Relaxed structures: S

In pure S, a fraction x of the S atoms was replaced by Se. Every composition used one cell of 3 atoms, and the atoms and the lattice relaxed.

S (P3121), relaxed in PBE+D3(BJ) (ABINIT):
{"group": "P3_121", "cell": {"a": 4.332, "c": 4.425}, "sites": [["S", "3b", 0, 0.8042, "1/6"]]}
